Relaxed structures: FePdSb4

Films of FePdSb4 were cut with (001) or (010) faces. Each has the bulk's composition, and bare surfaces. Indices refer to the conventional cell of the ordered crystal (P21/c). The in-plane lattice was held at the bulk's, and all atoms relaxed.

FePdSb4 (P21/c), relaxed in r2SCAN:
{"group": "P2_1/c", "cell": {"a": 6.32, "b": 6.423, "c": 6.474, "beta": 95.03}, "sites": [["Fe", "2a", 0, 0, 0], ["Pd", "2d", 0.5, 0, 0.5], ["Sb", "4e", 0.0926, 0.1424, 0.6529], ["Sb", "4e", 0.3647, 0.6274, 0.6111]]}

The (001) surface of FePdSb4 (P21/c), 12.8 Å film, relaxed in r2SCAN:
24
Lattice="6.3202 0 0 0 6.4225 0 0 0 24.5101" pbc="T T F"
Sb 1.215 1.694 7.004
Sb 2.402 4.637 7.068
Pd 3.447 0.52 8.135
Sb 4.606 2.908 8.079
Sb 5.892 6.013 8.353
Fe 0.546 3.743 8.769
Sb 1.541 1.619 9.886
Sb 2.644 4.941 9.975
Pd 3.862 2.688 10.687
Fe 0.461 5.893 10.744
Sb 4.585 0.259 11.406
Sb 6.211 3.621 11.507
Sb 1.299 0.409 13.003
Sb 2.926 3.47 13.104
Fe 0.729 2.681 13.766
Pd 3.648 5.9 13.823
Sb 4.867 1.73 14.535
Sb 5.969 4.83 14.624
Fe 0.644 0.531 15.741
Sb 1.618 2.801 16.158
Pd 4.063 3.731 16.375
Sb 2.904 6.119 16.431
Sb 5.109 1.425 17.442
Sb 6.295 4.905 17.506

The (010) surface of FePdSb4 (P21/c), 12.7 Å film, relaxed in r2SCAN:
24
Lattice="6.4743 -0.0439 0 -0.5112 6.2997 0 0 0 24.35" pbc="T T F"
Sb 4.056 1.379 6.95
Sb 5.062 4.817 6.972
Sb 2.134 3.482 7.867
Pd 6.174 2.569 8.294
Sb 1.064 0.283 8.355
Fe 2.932 5.7 8.525
Sb 5.035 4.739 9.845
Sb 4.281 1.422 9.9
Pd 2.763 3.659 10.563
Fe 0.074 0.573 10.732
Sb 0.409 2.87 11.38
Sb 1.795 6.042 11.385
Sb 3.647 2.848 12.97
Sb 5.032 6.02 12.965
Fe 3.311 0.551 13.618
Pd 6 3.637 13.787
Sb 1.044 1.444 14.45
Sb 1.798 4.761 14.505
Fe -0.306 5.722 15.825
Sb 4.302 0.261 15.994
Pd 2.937 2.591 16.056
Sb 5.371 3.46 16.483
Sb 0.819 1.401 17.4
Sb 1.825 4.839 17.378

The (010) surface of FePdSb4 (P21/c), 12.7 Å film, relaxed in PBEsol:
24
Lattice="6.3963 -0.0004 0 -0.4631 6.2495 0 0 0 24.35" pbc="T T F"
Sb 4.062 1.382 6.955
Sb 5.029 4.788 6.974
Sb 2.14 3.473 7.898
Sb 1.064 0.277 8.367
Pd 6.124 2.592 8.361
Fe 2.96 5.681 8.519
Sb 4.203 1.444 9.911
Sb 5.005 4.735 9.859
Pd 2.743 3.668 10.57
Fe 0.061 0.579 10.721
Sb 0.414 2.857 11.387
Sb 1.794 6.018 11.427
Sb 4.992 6.018 12.923
Sb 3.612 2.857 12.963
Fe 3.259 0.578 13.629
Pd 5.941 3.668 13.78
Sb 1.005 1.444 14.439
Sb 1.807 4.735 14.491
Fe -0.238 5.681 15.831
Sb 4.263 0.277 15.983
Pd 2.926 2.593 15.989
Sb 5.338 3.472 16.452
Sb 0.864 1.382 17.395
Sb 1.831 4.789 17.376
